Relaxed structures: Sn2GeSi

The amount of Sb in Sn2GeSi was varied, by putting it in place of one Ge atom in cells of 28 and 16 atoms. In each cell the atoms and the lattice relaxed.

Sb substituting for Ge in Sn2GeSi (R3m), 14.3% Sb, relaxed in r2SCAN (VASP):
{"group": "R3", "cell": {"a": 11.474, "c": 21.19}, "sites": [["Ge", "9b", 0.0436, 0.8107, 0.465], ["Ge", "9b", 0.1437, 0.4337, 0.7968], ["Sb", "3a", 0, 0, 0.7975], ["Si", "3a", 0, 0, 0.4331], ["Si", "9b", 0.0457, 0.8076, 0.0994], ["Si", "9b", 0.129, 0.4103, 0.4321], ["Sn", "3a", 0, 0, 0.3105], ["Sn", "3a", 0, 0, 0.9313], ["Sn", "9b", 0.0482, 0.8112, 0.5903], ["Sn", "9b", 0.0497, 0.8058, 0.977], ["Sn", "9b", 0.1419, 0.4264, 0.31], ["Sn", "9b", 0.1436, 0.4308, 0.9219]]}

Sb substituting for Ge in Sn2GeSi (R3m), 14.3% Sb, relaxed in PBEsol (Quantum ESPRESSO):
{"group": "R3", "cell": {"a": 11.388, "c": 21.191}, "sites": [["Ge", "9b", 0.0431, 0.8106, 0.8933], ["Ge", "9b", 0.1438, 0.4339, 0.2248], ["Sb", "3a", 0, 0, 0.2259], ["Si", "3a", 0, 0, 0.8619], ["Si", "9b", 0.0457, 0.8076, 0.5282], ["Si", "9b", 0.1289, 0.4098, 0.8612], ["Sn", "3a", 0, 0, 0.3593], ["Sn", "3a", 0, 0, 0.7397], ["Sn", "9b", 0.0485, 0.8116, 0.0183], ["Sn", "9b", 0.0503, 0.8056, 0.4062], ["Sn", "9b", 0.1421, 0.4263, 0.7396], ["Sn", "9b", 0.1433, 0.4311, 0.3496]]}

Sb substituting for Ge in Sn2GeSi (R3m), 14.3% Sb, relaxed in PBE (CP2K):
{"group": "R3", "cell": {"a": 11.617, "c": 21.55}, "sites": [["Ge", "9b", 0.0439, 0.2332, 0.5844], ["Ge", "9b", 0.1442, 0.7106, 0.9163], ["Sb", "3a", 0, 0, 0.9162], ["Si", "3a", 0, 0, 0.2813], ["Si", "9b", 0.0516, 0.2552, 0.949], ["Si", "9b", 0.1412, 0.713, 0.2815], ["Sn", "3a", 0, 0, 0.4037], ["Sn", "3a", 0, 0, 0.7824], ["Sn", "9b", 0.046, 0.2359, 0.4591], ["Sn", "9b", 0.0489, 0.2401, 0.0709], ["Sn", "9b", 0.1389, 0.7165, 0.4036], ["Sn", "9b", 0.1445, 0.7151, 0.7908]]}

Sb substituting for Ge in Sn2GeSi (R3m), 25% Sb, relaxed in r2SCAN (VASP):
{"group": "R3m", "cell": {"a": 8.746, "c": 21.178}, "sites": [["Ge", "9b", 0.1668, 0.3337, 0.9641], ["Sb", "3a", 0, 0, 0.6327], ["Si", "3a", 0, 0, 0.9942], ["Si", "9b", 0.0209, 0.5104, 0.997], ["Sn", "3a", 0, 0, 0.1167], ["Sn", "3a", 0, 0, 0.4993], ["Sn", "9b", 0.1688, 0.3376, 0.8384], ["Sn", "9b", 0.1689, 0.3378, 0.4528]]}

Sb substituting for Ge in Sn2GeSi (R3m), 25% Sb, relaxed in PBEsol (Quantum ESPRESSO):
{"group": "R3m", "cell": {"a": 8.689, "c": 21.109}, "sites": [["Ge", "9b", 0.1667, 0.3334, 0.4645], ["Sb", "3a", 0, 0, 0.1334], ["Si", "3a", 0, 0, 0.4932], ["Si", "9b", 0.0211, 0.5106, 0.4968], ["Sn", "3a", 0, 0, 0.6156], ["Sn", "3a", 0, 0, 0], ["Sn", "9b", 0.1691, 0.3383, 0.9525], ["Sn", "9b", 0.1692, 0.3384, 0.3388]]}

Sb substituting for Ge in Sn2GeSi (R3m), 25% Sb, relaxed in PBE (CP2K):
{"group": "R3m", "cell": {"a": 8.859, "c": 21.522}, "sites": [["Ge", "9b", 0, 0.5, 0.6312], ["Sb", "3a", 0, 0, 0.6313], ["Si", "3a", 0, 0, 0.9946], ["Si", "9b", 0.019, 0.5095, 0.9972], ["Sn", "3a", 0, 0, 0.1168], ["Sn", "3a", 0, 0, 0.4978], ["Sn", "9b", 0.169, 0.338, 0.8386], ["Sn", "9b", 0.1696, 0.3392, 0.4528]]}
